Relaxed structures: ZrI3

One point defect at a time was put into ZrI3: Zr vacancy; I vacancy; N interstitial. The perfect cell has 24 atoms. Its lattice was held, and the atoms relaxed.

ZrI3 (P-31m), relaxed in r2SCAN+D3(BJ):
{"group": "P-31m", "cell": {"a": 7.351, "c": 6.538}, "sites": [["I", "6k", 0, 0.3278, 0.2498], ["Zr", "1a", 0, 0, 0], ["Zr", "1b", 0, 0, 0.5]]}

ZrI3 (P-31m), relaxed in rVV10:
{"group": "P-31m", "cell": {"a": 7.278, "c": 6.56}, "sites": [["I", "6k", 0, 0.3355, 0.2497], ["Zr", "1a", 0, 0, 0], ["Zr", "1b", 0, 0, 0.5]]}

A neutral Zr vacancy in ZrI3 (P-31m), 24-atom cell, relaxed in r2SCAN+D3(BJ):
{"group": "R-3m", "cell": {"a": 12.732, "c": 19.615}, "sites": [["I", "18h", 0.1043, 0.2085, 0.2498], ["I", "18h", 0.1093, 0.2186, 0.9168], ["I", "18h", 0.1095, 0.219, 0.5823], ["Zr", "3b", 0, 0, 0.5], ["Zr", "6c", 0, 0, 0.1478], ["Zr", "6c", 0, 0, 0.3387]]}

A neutral Zr vacancy in ZrI3 (P-31m), 24-atom cell, relaxed in rVV10:
{"group": "R-3m", "cell": {"a": 12.605, "c": 19.679}, "sites": [["I", "18h", 0.107, 0.2141, 0.2494], ["I", "18h", 0.1095, 0.5547, 0.2492], ["I", "18h", 0.1105, 0.5552, 0.5847], ["Zr", "3b", 0, 0, 0.5], ["Zr", "6c", 0, 0, 0.1475], ["Zr", "6c", 0, 0, 0.3379]]}

A neutral I vacancy in ZrI3 (P-31m), 24-atom cell, relaxed in r2SCAN+D3(BJ):
23
Lattice="7.3509 0 6.5382 -3.6754 6.366 6.5382 -3.6754 -6.366 6.5382" pbc="T T T"
Zr -0.208 0 3.257
I 1.282 -1.985 4.74
I 1.282 1.985 4.74
I -2.496 0 4.932
I 4.871 0 4.877
I -2.381 -4.384 5.063
I -2.381 4.384 5.063
Zr -0.007 0 6.524
Zr 7.158 0 6.553
I -1.155 -2.12 8.124
I 2.428 0 8.125
I -1.155 2.12 8.124
Zr 0.008 0 9.71
I 1.205 -2.047 11.446
I -2.358 0 11.446
I 1.205 2.047 11.446
Zr 0.007 0 13.181
I 2.42 -4.225 14.711
I 2.42 4.225 14.711
I -1.17 -2.117 14.758
I 2.434 0 14.756
I -1.17 2.117 14.758
Zr -0.003 0 16.352

A neutral I vacancy in ZrI3 (P-31m), 24-atom cell, relaxed in rVV10:
23
Lattice="7.2777 0 6.5598 -3.6388 6.3027 6.5598 -3.6388 -6.3027 6.5598" pbc="T T T"
Zr -0.173 0 3.263
I 1.306 -2.017 4.763
I 1.306 2.017 4.763
I -2.511 0 4.937
I 4.776 0 4.895
I -2.335 -4.29 5.078
I -2.335 4.29 5.078
Zr -0.001 0 6.539
Zr 7.102 0 6.585
I -1.173 -2.145 8.15
I -1.173 2.145 8.15
I 2.452 0 8.161
Zr -0.002 0 9.753
I 1.231 -2.072 11.483
I -2.402 0 11.484
I 1.231 2.072 11.483
Zr 0.002 0 13.205
I 2.374 -4.136 14.765
I -1.198 -2.13 14.799
I 2.457 0 14.798
I -1.198 2.13 14.799
I 2.374 4.136 14.765
Zr 0.002 0 16.417

A neutral N interstitial in ZrI3 (P-31m), 24-atom cell, spin-polarized, relaxed in r2SCAN+D3(BJ):
25
Lattice="7.3509 0 6.5382 -3.6754 6.366 6.5382 -3.6754 -6.366 6.5382" pbc="T T T"
Zr -0.096 -0.018 3.249
I 1.098 -2.136 4.818
I -2.601 -0.082 4.759
I 5.124 -0.143 4.915
I -2.315 -4.323 5.001
I 0.778 2.1 4.963
I -2.314 4.272 5.003
Zr -0.218 -0.147 6.382
I -1.51 -2.194 7.909
I 2.264 -0.246 8.028
I -1.059 1.758 8.359
Zr 0.136 -0.691 9.961
I 0.392 -3.281 10.942
N 1.253 -0.391 11.457
I -2.173 0.003 11.589
I 1.004 2.782 11.639
Zr 0.426 0.386 12.958
Zr -7.259 -0.022 13.12
I 2.398 -4.339 14.628
I -0.803 -1.938 14.607
I 2.539 4.248 14.689
I 2.602 0.1 14.836
I -4.932 0.056 14.862
I -1.009 2.108 14.923
Zr 0.157 0 16.491

A neutral N interstitial in ZrI3 (P-31m), 24-atom cell, spin-polarized, relaxed in rVV10:
25
Lattice="7.2777 0 6.5598 -3.6388 6.3027 6.5598 -3.6388 -6.3027 6.5598" pbc="T T T"
Zr -0.095 -0.022 3.261
I -2.623 -0.105 4.788
I 1.145 -2.13 4.866
I 4.992 -0.183 4.931
I 0.78 2.15 4.945
I -2.298 -4.231 5.011
I -2.31 4.173 5.008
Zr -0.201 -0.098 6.417
Zr -3.568 6.276 6.596
I -1.457 -2.178 7.976
I 2.316 -0.113 8.077
I -1.119 1.852 8.349
I -4.644 0.045 8.373
Zr 0.169 -0.599 10.008
I 0.411 -3.261 10.972
I 1.059 2.66 11.537
N 1.287 -0.494 11.569
I -2.199 0.029 11.624
Zr 0.44 0.318 13.066
I 2.33 -4.256 14.67
I -0.887 -1.979 14.656
I 2.488 4.141 14.741
I -4.833 0.039 14.891
I -1.001 2.157 14.924
Zr 0.124 -0.002 16.535
